SrPtIn6 (P4/mmm)

The starting structure is a calculated one from the Open Quantum Materials Database.

The geometry is from r2SCAN (VASP, 450 eV cutoff) under symmetry constraints. Values from PBEsol (VASP) and the machine-learned potential MACE-MPA-0 follow a separate relaxation.

Computing times, on virtual CPUs of a shared Intel Xeon server
Method | k-points | One run
r2SCAN (VASP) | 8×8×4 | not given
r2SCAN (GPAW) | 8×8×4 | 5.4 min on 8 CPUs
PBEsol (VASP) | 8×8×4 | not given
OFR2 (VASP) | 8×8×4 | not given
MACE-MPA-0 | n/a | under 1 s on 1 CPU
One run is the wall time to compute the 8-atom cell from scratch, at fixed geometry with those k-points, plus any analysis of its bands, orbitals and charges, which differs between methods.

The density of states is a broadened average over interpolated bands, and can be 20% or more from the value at the Fermi level itself.

{"space_group": "P4/mmm (No. 123)", "abc_angstrom": [4.718, 4.718, 9.323], "angles": [90, 90, 90], "sites": [["Sr", "1a", 0, 0, 0], ["In", "2h", 0.5, 0.5, 0.1482], ["In", "4i", 0, 0.5, 0.337], ["Pt", "1b", 0, 0, 0.5]]}

Property | r2SCAN | PBEsol | MACE-MPA-0
Formation energy (eV/atom) | −0.474 | −0.369 | −0.354
Volume per atom (Å³) | 25.94 | 25.35 | 26.94
Bulk modulus (GPa) | n/a | n/a | 47
Density of states at E_F (states/eV per atom) | 0.30 | 0.33 | n/a

It has no band gap in r2SCAN.

At 0 K, MACE-MPA-0 finds a vibration that is very soft or unstable.